Cr3Rh2Sn2 (P63/mmc)

The starting structure is that of Pt2Zn3Sn2 (P63/mmc), with Zn replaced by Cr, and Pt replaced by Rh.

VASP relaxed the atoms and the lattice in PBE, with PBE PAW potentials (Cr_pv, Rh_pv, Sn_d), a 520 eV cutoff, Gaussian smearing of 0.1 eV and 7×7×2 k-points along the computed cell's own vectors. The spins are collinear and spin–orbit coupling is left out, so no moment has an orbital part. An atom's moment is the part within a sphere round it, so the atoms' moments needn't add up to the cell's. In a test, such moments on V to Ni lay typically 0.2 to 0.4 μB from measured ordered moments.

Computing times, on virtual CPUs of a shared Intel Xeon server
Method | k-points | Work | Runs | Total CPU time
PBE (VASP) | 7×7×2 | 1 cell of 14 atoms, relaxed | 6 | 8.8 h
A total includes any relaxation, mostly from another method's geometry, and further runs for band edges, spin states, other properties or references, whose cells and meshes can differ.

A machine-learned potential finds that the relaxed structure, once disturbed, distorts and gains about 12 meV per atom or more. The PBE formation energy is against the pure elements, each relaxed by the same method, and has no fitted corrections. In a test on known compounds, such values lay typically 0.05 eV per atom from measured enthalpies, and over 0.18 in one case of ten.

The crystal is hexagonal, P63/mmc (No. 194), with a = 4.367 Å, c = 14.701 Å. These and the sites are of the conventional cell, and the computed one has 14 atoms.

Element | Site | Position | Spin moment in PBE (μB)
Cr | 4e | 0, 0, 0.1765 | −1.32
Cr | 2d | 2/3, 1/3, 1/4 | 2.75
Rh | 2a | 0, 0, 0 | 0.00
Rh | 2c | 1/3, 2/3, 1/4 | −0.06
Sn | 4f | 1/3, 2/3, 0.0708 | 0.01

Property | Method and value
Net spin moment of the 14-atom cell | PBE gives 0.31 μB
Formation energy | PBE gives 0.157 eV/atom
Volume | PBE gives 17.34 Å³ per atom

In PBE the state given has antiparallel spins that don't cancel, and no gap or one of under 0.1 eV. Its spins started with sizes of 3 μB on Cr. The crystal was relaxed from a start with parallel spins. No other order was tried, so the true one is left open. The relaxation kept the symmetry of the atoms and their starting spins. Any distortions of under 0.02 Å were then averaged out.

As the formation energy is positive, the crystal is unstable against its elements in this method.